Relaxed structures from a DFT study of Ce on Si's site in GeSi (F-43m)

They can include metastable forms and reference structures, such as a clean host or a free molecule. Learned potentials proposed many of the starting structures, and made any amorphous part.

A periodic cell (CeGe64Si63, charge +1, atomic moments summing to 1 μB), relaxed in r2SCAN:
128
Lattice="-11.0936 0 11.0936 0 11.0936 11.0936 -11.0936 11.0936 0" pbc="T T T"
Ge -2.826 5.607 2.793
Ge -11.097 8.33 2.777
Ge -5.575 8.349 2.773
Ge -0.472 2.993 3.251
Si -9.688 9.746 4.11
Si -4.18 4.167 4.159
Si -6.945 6.946 4.151
Si -12.626 12.324 4.313
Ge -5.552 5.565 5.54
Ge -8.323 8.36 5.512
Ge -2.825 2.795 5.599
Ge -0.021 5.61 5.602
Ge -2.783 8.341 5.558
Ge -11.069 11.033 5.592
Ge -8.309 13.826 5.556
Si -6.935 4.167 6.911
Si -4.162 6.942 6.934
Si -9.72 6.982 6.883
Si -6.934 9.719 6.922
Si -15.262 12.454 6.942
Si -12.489 9.672 6.962
Si -9.716 12.474 6.952
Si -12.48 15.263 6.955
Ge -8.3 5.629 8.244
Ge -5.514 2.789 8.288
Ge -2.769 5.567 8.328
Ge -11.091 8.293 8.344
Ge -5.537 8.345 8.312
Ge 0 8.35 8.349
Ge -13.866 11.079 8.332
Ge -8.319 11.084 8.326
Ge -11.094 13.867 8.332
Ge -5.552 13.858 8.327
Ge -8.324 16.637 8.328
Si -9.689 4.213 9.594
Si -17.907 12.323 9.59
Si -12.476 6.887 9.717
Si -6.923 6.961 9.694
Si -15.237 9.673 9.708
Si -9.713 9.706 9.711
Si -4.147 9.72 9.707
Si -12.482 12.478 9.709
Si -6.94 12.477 9.714
Si -15.234 15.262 9.709
Si -9.71 15.258 9.716
Si -12.471 18.042 9.718
Ge -7.784 3.106 10.554
Ge -11.063 5.51 11.129
Ge -5.474 5.63 11.073
Ge -19.415 8.33 11.095
Ge -13.849 8.293 11.103
Ge -8.316 8.323 11.091
Ge -2.732 8.366 11.097
Ge -16.606 11.033 11.133
Ge -11.096 11.09 11.097
Ge -5.549 11.086 11.093
Ge -2.777 13.827 11.087
Ge -13.859 13.868 11.096
Ge -8.323 13.864 11.097
Ge -11.091 16.645 11.1
Ge -5.554 16.635 11.095
Ge -22.055 11.193 11.217
Ce -20.756 13.557 12.448
Si -12.565 4.183 12.507
Si -9.709 6.949 12.482
Si -15.293 6.965 12.475
Si -18.082 9.739 12.513
Si -12.482 9.707 12.48
Si -6.936 9.707 12.486
Si -15.239 12.476 12.475
Si -9.709 12.48 12.482
Si -4.174 12.473 12.491
Si -17.92 15.306 12.463
Si -12.476 15.259 12.482
Si -6.942 15.258 12.482
Si -9.71 18.042 12.482
Si -15.202 18.078 12.489
Si -12.422 20.847 12.461
Ge -19.546 11.19 13.744
Ge -8.359 5.509 13.84
Ge -2.813 11.035 13.847
Ge -11.1 8.325 13.874
Ge -13.866 11.086 13.873
Ge -8.323 11.091 13.869
Ge -16.637 13.826 13.879
Ge -11.094 13.864 13.866
Ge -5.557 13.866 13.866
Ge -13.865 16.639 13.868
Ge -8.328 16.645 13.863
Ge -16.662 19.387 13.865
Si -18.068 12.421 15.217
Si -15.255 15.251 15.249
Si -9.71 15.259 15.248
Si -18.038 17.981 15.247
Si -12.492 6.957 15.265
Si -15.266 9.716 15.256
Si -9.706 9.708 15.256
Si -12.478 12.48 15.252
Si -6.935 12.478 15.254
Si -20.825 15.277 15.349
Si -12.479 18.03 15.25
Si -15.281 20.767 15.262
Ge -8.328 8.294 16.622
Ge -16.644 11.11 16.638
Ge -11.099 11.086 16.641
Ge -5.556 11.081 16.638
Ge -13.866 13.859 16.639
Ge -8.324 13.867 16.63
Ge -16.643 16.617 16.646
Ge -11.097 16.638 16.635
Ge -13.872 19.395 16.645
Si -12.483 9.718 18.041
Si -15.256 12.485 18.029
Si -9.7 12.475 18.014
Si -18.037 15.247 18.034
Si -12.475 15.249 18.027
Si -15.257 18.013 18.032
Si -18.025 20.766 18.009
Si -20.795 18.061 18.066
Ge -8.353 11.034 19.378
Ge -13.864 11.115 19.419
Ge -11.103 13.827 19.409
Ge -13.873 16.614 19.417
Ge -16.644 19.394 19.417
Si -12.441 12.424 20.841
Si -15.258 15.244 20.813
Si -18.036 18.027 20.809
Si -20.829 20.832 20.851

A periodic cell (CeGe64Si63, atomic moments summing to 1.4 μB), relaxed in r2SCAN:
128
Lattice="-11.0936 0 11.0936 0 11.0936 11.0936 -11.0936 11.0936 0" pbc="T T T"
Ge -5.55 5.553 0.002
Ge -5.551 2.78 2.775
Ge -8.325 5.56 2.773
Ge -2.799 5.583 2.784
Ge -5.558 8.334 2.775
Ge -11.091 8.351 2.773
Ge -0.262 2.788 3.038
Si -9.687 9.767 4.111
Si -4.17 4.168 4.165
Si -6.941 6.949 4.162
Si -12.614 12.406 4.296
Ge -8.321 2.783 5.544
Ge -11.096 5.562 5.54
Ge -5.554 5.561 5.547
Ge -8.327 8.38 5.508
Ge -8.319 13.853 5.541
Ge -2.829 2.79 5.604
Ge -0.008 5.579 5.571
Ge -11.092 11.068 5.571
Si -6.933 4.165 6.932
Si -4.162 6.943 6.936
Si -9.718 7.001 6.874
Si -6.931 9.723 6.927
Si -15.263 12.465 6.943
Si -9.715 12.482 6.937
Si -12.484 15.26 6.944
Si -12.486 9.69 6.955
Ge -8.326 5.632 8.244
Ge -2.774 5.56 8.327
Ge -16.645 8.319 8.326
Ge -11.096 8.31 8.336
Ge -5.543 8.343 8.319
Ge -13.869 11.093 8.328
Ge -8.322 11.099 8.321
Ge -16.63 13.85 8.311
Ge -11.095 13.873 8.326
Ge -5.549 13.87 8.323
Ge -8.321 16.646 8.324
Si -9.75 4.241 9.59
Si -12.482 6.91 9.717
Si -6.926 6.949 9.7
Si -15.251 9.701 9.712
Si -9.71 9.711 9.708
Si -4.151 9.725 9.704
Si -17.987 12.375 9.668
Si -12.483 12.484 9.709
Si -6.936 12.483 9.711
Si -15.251 15.258 9.707
Si -9.71 15.263 9.712
Si -12.481 18.043 9.714
Ge -7.586 3.445 10.362
Ge -11.101 5.528 11.133
Ge -5.472 5.629 11.101
Ge -19.416 8.344 11.097
Ge -13.863 8.314 11.098
Ge -8.317 8.329 11.091
Ge -2.733 8.38 11.1
Ge -16.632 11.059 11.134
Ge -11.095 11.099 11.096
Ge -5.547 11.099 11.096
Ge -13.864 13.877 11.096
Ge -8.322 13.875 11.096
Ge -2.767 13.853 11.093
Ge -11.093 16.655 11.099
Ge -22.091 11.18 11.172
Ce -20.52 13.464 12.188
Si -12.522 4.147 12.537
Si -9.707 6.944 12.48
Si -15.273 6.952 12.483
Si -18.061 9.726 12.527
Si -12.482 9.71 12.48
Si -6.933 9.71 12.484
Si -15.249 12.486 12.481
Si -9.708 12.487 12.482
Si -4.163 12.482 12.488
Si -17.91 15.332 12.527
Si -12.479 15.265 12.482
Si -6.937 15.262 12.484
Si -9.708 18.046 12.482
Si -15.194 18.094 12.49
Si -12.43 20.858 12.462
Ge -19.496 11.186 13.769
Ge -8.357 5.53 13.875
Ge -11.096 8.328 13.871
Ge -5.56 8.31 13.87
Ge -13.868 11.097 13.87
Ge -8.322 11.099 13.868
Ge -2.795 11.069 13.865
Ge -16.625 13.848 13.903
Ge -11.096 13.875 13.869
Ge -13.86 16.658 13.869
Si -18.054 12.44 15.234
Si -12.473 18.044 15.247
Si -12.485 6.948 15.261
Si -15.262 9.716 15.257
Si -9.705 9.711 15.256
Si -12.48 12.485 15.254
Si -6.934 12.484 15.256
Si -20.853 15.24 15.294
Si -15.243 15.262 15.254
Si -9.708 15.264 15.253
Si -18.036 18.005 15.257
Si -15.273 20.785 15.259
Ge -13.871 8.338 16.646
Ge -8.323 8.315 16.639
Ge -16.638 11.115 16.643
Ge -11.096 11.097 16.641
Ge -5.553 11.092 16.642
Ge -13.865 13.877 16.638
Ge -16.643 16.63 16.647
Ge -13.872 19.409 16.645
Si -12.482 9.717 18.036
Si -15.252 12.493 18.025
Si -9.706 12.487 18.022
Si -18.037 15.248 18.029
Si -12.48 15.261 18.017
Si -20.802 18.044 18.045
Si -15.258 18.024 18.032
Si -18.03 20.794 18.026
Ge -11.094 8.332 19.423
Ge -13.868 11.119 19.411
Ge -8.36 11.059 19.405
Ge -11.125 13.849 19.4
Ge -13.871 16.63 19.416
Si -12.458 12.442 20.828
Si -15.254 15.249 20.811
Si -18.036 18.035 20.81
Si -20.846 20.816 20.832

A periodic cell (CeGe64Si63, charge -1, atomic moments summing to 0.9 μB), relaxed in r2SCAN:
128
Lattice="-11.0936 0 11.0936 0 11.0936 11.0936 -11.0936 11.0936 0" pbc="T T T"
Ge -2.752 2.76 0.01
Ge -5.544 2.776 2.771
Ge -8.326 5.555 2.769
Ge -11.093 8.338 2.776
Ge -11.206 13.775 2.915
Si -9.683 9.781 4.085
Si -4.163 4.169 4.159
Si -6.941 6.947 4.156
Si -12.574 12.453 4.252
Ge -8.318 2.783 5.541
Ge -11.098 5.557 5.543
Ge -5.554 5.556 5.539
Ge -8.331 8.391 5.485
Ge -11.097 11.076 5.545
Ge -8.326 13.858 5.53
Ge -2.816 2.784 5.583
Ge -0.001 5.56 5.56
Si -6.927 4.163 6.929
Si -4.164 6.941 6.933
Si -9.72 7.014 6.852
Si -12.48 9.694 6.939
Si -6.934 9.721 6.918
Si -15.248 12.458 6.925
Si -9.716 12.479 6.924
Si -12.488 15.26 6.937
Ge -8.327 5.648 8.22
Ge -2.778 5.551 8.325
Ge -11.097 8.313 8.322
Ge -5.545 8.346 8.315
Ge -13.867 11.085 8.315
Ge -8.326 11.097 8.314
Ge -16.624 13.828 8.296
Ge -11.096 13.869 8.316
Ge -5.547 13.867 8.321
Ge -11.093 19.403 8.316
Si -9.742 4.269 9.592
Si -12.484 6.923 9.713
Si -6.918 6.944 9.694
Si -15.259 9.707 9.706
Si -9.711 9.707 9.704
Si -4.147 9.723 9.699
Si -18.021 12.413 9.693
Si -12.489 12.484 9.698
Si -6.936 12.478 9.707
Si -15.263 15.253 9.701
Si -9.713 15.258 9.706
Si -12.486 18.035 9.708
Ge -7.444 3.644 10.207
Ge -11.113 5.535 11.125
Ge -19.41 8.334 11.091
Ge -13.87 8.32 11.091
Ge -8.312 8.324 11.082
Ge -2.743 8.364 11.095
Ge -16.65 11.06 11.119
Ge -11.099 11.1 11.087
Ge -5.546 11.093 11.094
Ge -13.868 13.876 11.088
Ge -8.323 13.87 11.092
Ge -11.095 16.65 11.096
Ge -16.575 16.711 11.115
Ge -22.114 11.111 11.162
Ce -20.468 13.369 11.929
Si -15.262 6.94 12.48
Si -9.705 6.941 12.478
Si -18.061 9.722 12.525
Si -12.483 9.711 12.476
Si -6.934 9.705 12.483
Si -15.261 12.487 12.469
Si -9.711 12.483 12.48
Si -4.156 12.475 12.484
Si -17.96 15.313 12.519
Si -12.484 15.261 12.479
Si -6.935 15.257 12.481
Si -9.708 18.042 12.477
Si -15.197 18.087 12.491
Si -12.45 20.827 12.466
Si -12.48 4.122 12.551
Ge -19.499 11.213 13.742
Ge -8.359 5.53 13.888
Ge -13.876 5.562 13.861
Ge -16.65 8.323 13.857
Ge -11.1 8.323 13.869
Ge -13.876 11.098 13.862
Ge -8.318 11.1 13.868
Ge -16.642 13.848 13.893
Ge -11.096 13.874 13.866
Ge -13.863 16.653 13.869
Ge -16.644 19.406 13.87
Ge -13.873 22.171 13.87
Si -15.266 9.71 15.249
Si -18.056 12.44 15.233
Si -12.48 12.479 15.249
Si -15.251 15.257 15.248
Si -12.476 18.031 15.249
Si -12.487 6.936 15.259
Si -9.705 9.708 15.252
Si -6.929 12.484 15.256
Si -20.868 15.226 15.268
Si -9.709 15.261 15.253
Si -18.038 18.015 15.254
Si -15.265 20.79 15.254
Ge -13.873 8.332 16.638
Ge -16.638 11.113 16.639
Ge -11.094 11.095 16.642
Ge -13.862 13.875 16.633
Ge -16.645 16.631 16.64
Ge -19.415 19.411 16.642
Ge -13.87 19.407 16.64
Ge -16.64 22.181 16.638
Si -12.481 9.707 18.031
Si -15.249 12.492 18.021
Si -9.7 12.483 18.026
Si -18.036 15.241 18.02
Si -12.478 15.254 18.024
Si -20.804 18.028 18.031
Si -15.257 18.021 18.027
Si -18.028 20.797 18.027
Ge -13.863 11.114 19.405
Ge -11.114 13.847 19.415
Ge -19.413 16.638 19.41
Ge -13.869 16.632 19.416
Ge -16.644 19.407 19.415
Ge -19.446 22.151 19.414
Si -12.457 12.431 20.833
Si -15.243 15.238 20.81
Si -18.032 18.024 20.806
Si -20.846 20.788 20.811
Ge -16.636 16.636 22.185

A periodic cell (CeGe64Si63, charge +1, atomic moments summing to 0.9 μB), relaxed in r2SCAN:
128
Lattice="-11.0936 0 11.0936 0 11.0936 11.0936 -11.0936 11.0936 0" pbc="T T T"
Ge -5.554 5.549 0.003
Ge -8.324 5.552 2.772
Ge -2.834 5.612 2.802
Ge -11.091 8.335 2.772
Ge -5.571 8.347 2.777
Ge -0.475 3.021 3.247
Si -9.682 9.734 4.123
Si -4.176 4.156 4.168
Si -6.94 6.94 4.158
Si -12.626 12.346 4.308
Ge -11.091 5.552 5.54
Ge -5.551 5.56 5.547
Ge -8.318 8.353 5.524
Ge -2.826 2.778 5.601
Ge -0.026 5.612 5.607
Ge -11.075 11.043 5.581
Ge -8.318 13.837 5.553
Si -6.929 4.156 6.923
Si -4.16 6.94 6.934
Si -9.711 6.971 6.894
Si -6.93 9.72 6.924
Si -15.255 12.45 6.937
Si -9.718 12.472 6.948
Si -12.486 15.25 6.948
Si -12.485 9.671 6.956
Ge -5.503 2.773 8.278
Ge -8.297 5.614 8.261
Ge -2.772 5.559 8.324
Ge -11.09 8.295 8.341
Ge -5.537 8.345 8.311
Ge -0.002 8.35 8.347
Ge -13.863 11.08 8.327
Ge -8.32 11.088 8.324
Ge -11.095 13.868 8.33
Ge -5.557 13.862 8.329
Ge -8.324 16.642 8.328
Si -9.688 4.208 9.613
Si -17.898 12.344 9.581
Si -12.48 6.888 9.711
Si -6.923 6.96 9.696
Si -15.237 9.674 9.704
Si -9.715 9.706 9.711
Si -4.147 9.72 9.704
Si -12.483 12.476 9.707
Si -6.942 12.475 9.715
Si -15.241 15.25 9.703
Si -9.71 15.256 9.714
Si -12.477 18.035 9.713
Ge -7.815 3.083 10.591
Ge -11.073 5.518 11.13
Ge -5.484 5.617 11.07
Ge -19.417 8.334 11.098
Ge -13.853 8.295 11.099
Ge -8.314 8.331 11.088
Ge -2.744 8.358 11.093
Ge -16.612 11.041 11.12
Ge -11.095 11.097 11.097
Ge -5.55 11.088 11.091
Ge -2.781 13.837 11.091
Ge -13.859 13.869 11.095
Ge -8.322 13.87 11.097
Ge -11.092 16.647 11.098
Ge -22.097 11.177 11.186
Si -12.579 4.196 12.515
Si -15.294 6.965 12.479
Si -9.708 6.953 12.479
Si -18.068 9.73 12.512
Si -12.48 9.703 12.475
Si -6.935 9.707 12.487
Si -15.242 12.473 12.47
Si -9.706 12.481 12.482
Si -4.174 12.471 12.491
Ce -20.788 13.492 12.474
Si -17.928 15.303 12.461
Si -12.477 15.257 12.481
Si -6.938 15.256 12.484
Si -9.708 18.035 12.482
Si -15.21 18.068 12.483
Si -12.439 20.832 12.459
Ge -8.356 5.519 13.843
Ge -19.505 11.171 13.779
Ge -11.1 8.329 13.875
Ge -5.566 8.296 13.863
Ge -2.807 11.046 13.851
Ge -13.865 11.088 13.867
Ge -8.32 11.097 13.87
Ge -16.633 13.837 13.874
Ge -11.092 13.869 13.865
Ge -5.554 13.868 13.867
Ge -13.861 16.648 13.865
Si -18.055 12.441 15.227
Si -12.476 12.476 15.246
Si -15.248 15.251 15.245
Si -9.707 15.256 15.25
Si -12.474 18.032 15.248
Si -12.491 6.957 15.265
Si -15.265 9.717 15.256
Si -9.702 9.707 15.254
Si -6.931 12.478 15.256
Si -20.834 15.29 15.349
Si -18.031 17.982 15.253
Si -15.276 20.766 15.26
Ge -13.875 8.343 16.65
Ge -8.326 8.297 16.625
Ge -16.637 11.115 16.642
Ge -11.096 11.091 16.639
Ge -13.859 13.865 16.634
Ge -8.32 13.869 16.633
Ge -16.639 16.614 16.646
Ge -13.871 19.397 16.644
Ge -16.646 22.176 16.637
Si -12.482 9.718 18.039
Si -15.253 12.496 18.027
Si -9.697 12.474 18.015
Si -18.039 15.247 18.033
Si -12.47 15.25 18.022
Si -15.254 18.009 18.029
Si -18.023 20.768 18.01
Si -20.798 18.061 18.068
Ge -8.344 11.045 19.386
Ge -13.867 11.118 19.411
Ge -11.1 13.837 19.407
Ge -13.873 16.612 19.413
Ge -16.641 19.394 19.414
Si -12.453 12.442 20.829
Si -15.261 15.246 20.812
Si -18.037 18.029 20.809
Si -20.829 20.828 20.843

A periodic cell (CeGe64Si63, atomic moments summing to 1.5 μB), relaxed in r2SCAN:
128
Lattice="-11.0936 0 11.0936 0 11.0936 11.0936 -11.0936 11.0936 0" pbc="T T T"
Ge -5.546 5.546 -0.002
Ge -5.551 2.783 2.774
Ge -8.324 5.563 2.769
Ge -11.091 8.346 2.774
Ge -11.341 13.885 3.046
Si -9.692 9.795 4.084
Si -4.17 4.181 4.157
Si -6.942 6.959 4.154
Si -12.615 12.408 4.291
Ge -8.319 2.785 5.537
Ge -11.093 5.56 5.538
Ge -5.552 5.569 5.538
Ge -8.328 8.405 5.479
Ge -8.311 13.847 5.539
Ge -2.832 2.8 5.601
Ge -11.09 11.071 5.567
Si -6.931 4.177 6.917
Si -4.161 6.95 6.93
Si -9.721 7.03 6.853
Si -6.933 9.732 6.918
Si -15.27 12.47 6.944
Si -9.716 12.489 6.936
Si -12.482 15.271 6.942
Si -12.488 9.7 6.95
Ge -8.31 5.67 8.21
Ge -5.549 2.767 8.319
Ge -2.773 5.563 8.322
Ge -11.097 8.319 8.331
Ge -0.001 8.323 8.321
Ge -5.541 8.351 8.309
Ge -13.87 11.095 8.326
Ge -8.322 11.101 8.317
Ge -11.097 13.875 8.324
Ge -5.545 13.868 8.321
Si -9.717 4.283 9.57
Si -12.48 6.915 9.709
Si -6.92 6.967 9.696
Si -15.246 9.698 9.707
Si -9.71 9.719 9.705
Si -4.149 9.729 9.701
Si -18.003 12.359 9.673
Si -12.483 12.488 9.707
Si -6.937 12.488 9.708
Si -15.249 15.269 9.706
Si -9.71 15.265 9.709
Si -12.478 18.041 9.709
Ge -7.558 3.452 10.331
Ge -11.09 5.537 11.125
Ge -5.47 5.638 11.098
Ge -19.409 8.335 11.093
Ge -13.857 8.313 11.096
Ge -8.317 8.335 11.089
Ge -2.734 8.373 11.092
Ge -16.622 11.05 11.131
Ge -11.096 11.099 11.095
Ge -5.545 11.1 11.091
Ge -2.758 13.845 11.093
Ge -13.863 13.879 11.091
Ge -8.323 13.874 11.094
Ge -11.091 16.654 11.096
Ge -22.083 11.132 11.185
Ce -20.612 13.483 12.092
Si -12.51 4.153 12.527
Si -15.271 6.954 12.476
Si -9.706 6.955 12.479
Si -18.07 9.739 12.519
Si -12.483 9.716 12.48
Si -6.932 9.719 12.481
Si -15.247 12.489 12.473
Si -9.709 12.49 12.48
Si -4.166 12.486 12.487
Si -17.93 15.332 12.508
Si -12.478 15.269 12.479
Si -6.939 15.266 12.482
Si -9.709 18.05 12.479
Si -15.197 18.1 12.492
Si -12.444 20.846 12.471
Ge -19.532 11.224 13.713
Ge -8.36 5.53 13.864
Ge -13.886 5.585 13.87
Ge -16.656 8.339 13.859
Ge -11.096 8.333 13.87
Ge -5.562 8.314 13.868
Ge -13.871 11.097 13.869
Ge -8.321 11.101 13.865
Ge -2.801 11.068 13.864
Ge -16.632 13.842 13.889
Ge -11.096 13.874 13.865
Ge -13.859 16.656 13.867
Si -18.066 12.432 15.215
Si -9.708 15.268 15.246
Si -18.036 18.006 15.249
Si -12.48 6.95 15.258
Si -15.265 9.718 15.252
Si -9.706 9.719 15.255
Si -12.479 12.488 15.25
Si -6.933 12.488 15.253
Si -20.837 15.246 15.293
Si -15.246 15.266 15.25
Si -12.476 18.047 15.25
Si -15.277 20.79 15.259
Ge -13.871 8.337 16.639
Ge -8.326 8.31 16.627
Ge -16.642 11.119 16.63
Ge -11.098 11.098 16.642
Ge -5.556 11.092 16.641
Ge -13.861 13.874 16.641
Ge -16.642 16.633 16.644
Ge -13.872 19.414 16.643
Ge -11.097 5.576 16.659
Si -12.481 9.716 18.031
Si -15.253 12.491 18.023
Si -9.698 12.487 18.016
Si -18.034 15.25 18.026
Si -12.471 15.266 18.029
Si -20.799 18.041 18.037
Si -15.257 18.03 18.029
Si -18.031 20.787 18.016
Ge -8.363 11.042 19.392
Ge -13.861 11.117 19.409
Ge -11.101 13.841 19.414
Ge -19.414 16.643 19.413
Ge -13.874 16.631 19.415
Ge -16.644 19.411 19.417
Si -12.445 12.425 20.837
Si -15.248 15.246 20.812
Si -18.031 18.031 20.805
Si -20.84 20.8 20.822

A periodic cell (CeGe27Si26, atomic moments summing to 1.5 μB), relaxed in r2SCAN:
54
Lattice="-8.3202 0 8.3202 0 8.3202 8.3202 -8.3202 8.3202 0" pbc="T T T"
Ce -7.924 9.857 2.025
Ge -8.275 5.538 2.742
Ge -0.766 3.587 3.589
Si -6.85 6.954 4.079
Si -4.171 4.168 4.156
Si -9.88 9.674 4.33
Ge -8.277 2.753 5.531
Ge -5.57 5.537 5.532
Ge -8.27 8.289 5.51
Ge -8.323 13.791 5.476
Ge -2.958 2.744 5.696
Si -6.868 4.104 6.949
Si -9.688 6.923 6.897
Si -4.138 6.906 6.898
Si -6.91 9.69 6.914
Si -9.722 12.452 6.922
Si -12.648 9.691 7.066
Ge -8.268 5.534 8.264
Ge -11.091 8.304 8.273
Ge -5.521 8.287 8.29
Ge -8.307 11.07 8.294
Ge -11.1 13.83 8.306
Ge -14.092 10.931 8.524
Si -9.731 4.22 9.639
Si -12.498 12.397 9.623
Si -9.642 15.22 9.615
Si -6.912 6.916 9.686
Si -12.49 6.951 9.653
Si -9.7 9.686 9.673
Si -4.14 9.689 9.678
Si -6.904 12.461 9.67
Ge -13.86 8.379 10.928
Ge -13.795 13.839 11.011
Ge -11.05 16.605 11.026
Ge -11.149 5.586 11.05
Ge -8.3 8.308 11.062
Ge -11.085 11.072 11.059
Ge -5.521 11.074 11.071
Si -9.697 6.932 12.443
Si -12.448 9.63 12.415
Si -15.114 12.423 12.419
Si -9.655 12.44 12.428
Si -12.423 15.217 12.437
Si -6.903 9.683 12.455
Ge -11.077 8.299 13.844
Ge -13.793 11.011 13.845
Ge -11.034 13.822 13.819
Ge -13.815 16.602 13.813
Si -15.171 15.133 15.111
Si -9.635 9.629 15.207
Si -12.418 12.444 15.219
Ge -16.508 16.481 16.449
Ge -11.033 11.021 16.604
Ge -13.817 13.814 16.595

A periodic cell (CeGe27Si26, atomic moments summing to 1.5 μB), relaxed in r2SCAN:
54
Lattice="-8.3202 0 8.3202 0 8.3202 8.3202 -8.3202 8.3202 0" pbc="T T T"
Ge -2.769 2.768 0.045
Ge -5.564 5.556 0.041
Ge -5.555 2.775 2.795
Ge -2.774 5.532 2.782
Ge -11.121 8.319 2.83
Ge -5.667 8.291 2.871
Si -9.574 9.706 4.043
Si -4.161 4.167 4.174
Si -6.989 6.919 4.222
Ge -10.94 11.092 5.41
Ge -5.569 5.564 5.555
Ge -8.359 8.317 5.59
Ge -2.775 8.32 5.571
Ge -5.571 11.086 5.566
Ge -8.305 13.847 5.557
Si -12.327 9.699 6.785
Si -7.032 4.212 6.943
Si -9.7 12.488 6.948
Si -9.757 6.941 6.976
Si -4.167 6.95 6.961
Si -6.95 9.704 6.959
Ge -4.79 3.594 7.568
Ge -5.557 8.325 8.348
Ge -8.327 11.094 8.345
Ge -8.375 5.559 8.39
Ge -11.137 8.318 8.392
Ge -11.088 13.875 8.36
Ge -8.42 16.569 8.447
Ce -14.494 9.887 8.9
Si -6.944 6.945 9.734
Si -9.714 9.714 9.733
Si -4.168 9.704 9.739
Si -6.953 12.488 9.742
Si -9.678 4.116 9.787
Si -12.541 6.946 9.812
Si -12.482 12.512 9.812
Si -9.763 15.222 9.791
Ge -16.451 10.957 10.924
Ge -8.341 8.312 11.126
Ge -11.124 11.036 11.147
Ge -8.352 13.831 11.149
Ge -13.917 13.875 11.157
Si -9.718 6.92 12.512
Si -12.533 9.646 12.52
Si -6.946 9.715 12.499
Si -15.304 12.432 12.466
Si -9.746 12.464 12.537
Si -12.509 15.26 12.542
Ge -5.607 8.315 13.917
Ge -8.354 11.038 13.916
Ge -11.136 13.851 13.922
Si -9.724 9.65 15.325
Si -12.509 12.459 15.304
Si -15.329 15.253 15.324

A periodic cell (CeGe64Si63, charge -1, atomic moments summing to 1 μB), relaxed in r2SCAN:
128
Lattice="-11.0936 0 11.0936 0 11.0936 11.0936 -11.0936 11.0936 0" pbc="T T T"
Ge -5.553 5.553 0.005
Ge -8.401 11.088 2.695
Ge -5.545 2.782 2.788
Ge -8.321 5.556 2.779
Ge -11.1 8.331 2.785
Ge -0.886 3.663 3.672
Si -4.154 4.17 4.174
Si -6.929 6.945 4.164
Si -9.664 9.694 4.158
Si -12.481 12.421 4.171
Ge -5.545 5.554 5.549
Ge -8.315 13.846 5.539
Ge -8.318 2.775 5.554
Ge -11.096 5.544 5.556
Ge -13.866 8.315 5.55
Ge -8.319 8.313 5.557
Ge -11.059 11.06 5.552
Ge -5.555 11.114 5.558
Ge -13.885 13.828 5.574
Si -6.926 4.171 6.931
Si -9.703 6.939 6.933
Si -4.162 6.947 6.945
Si -12.473 9.702 6.937
Si -6.934 9.714 6.937
Si -15.265 12.457 6.948
Si -9.716 12.488 6.941
Si -12.494 15.269 6.943
Ge -11.094 2.763 8.348
Ge -5.51 2.786 8.298
Ge -13.863 5.537 8.325
Ge -8.312 5.568 8.303
Ge -16.636 8.316 8.324
Ge -11.09 8.316 8.329
Ge -5.544 8.337 8.333
Ge -13.86 11.087 8.324
Ge -8.321 11.099 8.323
Ge -11.102 13.88 8.326
Ge -5.551 13.876 8.327
Ge -8.323 16.648 8.329
Ge -13.858 16.658 8.338
Si -17.946 12.459 9.632
Si -9.642 4.15 9.683
Si -12.469 6.918 9.714
Si -6.932 6.946 9.71
Si -15.236 9.7 9.709
Si -9.707 9.715 9.711
Si -4.149 9.719 9.718
Si -12.481 12.486 9.71
Si -6.933 12.485 9.714
Si -15.245 15.271 9.711
Si -9.711 15.263 9.715
Si -12.473 18.05 9.721
Ge -19.308 13.804 10.952
Ge -11.044 5.527 11.08
Ge -5.537 5.564 11.098
Ge -19.415 8.335 11.098
Ge -13.856 8.314 11.096
Ge -8.319 8.329 11.099
Ge -16.627 11.081 11.093
Ge -11.094 11.098 11.099
Ge -5.54 11.102 11.104
Ge -2.764 13.846 11.084
Ge -13.867 13.871 11.097
Ge -8.32 13.87 11.099
Ge -11.092 16.65 11.104
Ge -13.858 19.422 11.111
Ge -22.08 11.2 11.258
Si -18.023 15.229 12.421
Si -12.542 4.233 12.451
Si -9.709 6.947 12.487
Si -15.305 6.998 12.473
Si -18.048 9.734 12.49
Si -12.483 9.716 12.485
Si -6.93 9.716 12.486
Si -15.255 12.484 12.479
Si -9.708 12.488 12.488
Si -4.156 12.489 12.497
Si -12.481 15.259 12.485
Si -6.935 15.261 12.49
Si -15.248 18.037 12.483
Si -9.708 18.043 12.49
Si -12.454 20.82 12.453
Ce -21.108 13.367 13.047
Ge -8.302 5.54 13.838
Ge -13.932 5.628 13.858
Ge -11.097 8.335 13.878
Ge -16.67 8.364 13.87
Ge -13.872 11.099 13.873
Ge -8.319 11.097 13.873
Ge -16.667 13.848 13.864
Ge -11.094 13.871 13.876
Ge -13.874 16.637 13.874
Ge -16.642 19.412 13.872
Ge -13.867 22.156 13.852
Si -18.06 12.419 15.22
Si -15.266 15.24 15.246
Si -12.494 6.97 15.27
Si -15.265 9.727 15.266
Si -9.706 9.716 15.264
Si -12.48 12.483 15.261
Si -6.932 12.485 15.26
Si -9.703 15.26 15.261
Si -18.022 18.018 15.255
Si -12.479 18.025 15.256
Si -15.254 20.799 15.258
Si -20.777 15.391 15.375
Ge -13.872 13.866 16.646
Ge -16.636 16.631 16.642
Ge -19.41 19.412 16.643
Ge -16.644 22.179 16.644
Ge -13.875 8.35 16.66
Ge -11.091 11.101 16.654
Ge -11.096 5.672 16.757
Si -15.254 12.485 18.04
Si -9.703 12.488 18.041
Si -12.473 15.242 18.038
Si -18.037 15.26 18.027
Si -15.251 18.024 18.032
Si -18.026 20.794 18.025
Si -12.482 9.73 18.052
Si -20.789 18.13 18.119
Ge -13.861 11.12 19.436
Ge -19.41 22.177 19.415
Ge -22.178 19.5 19.496
Si -12.436 12.43 20.85
Si -15.253 15.259 20.814
Si -18.032 18.035 20.808
Si -20.811 20.889 20.887
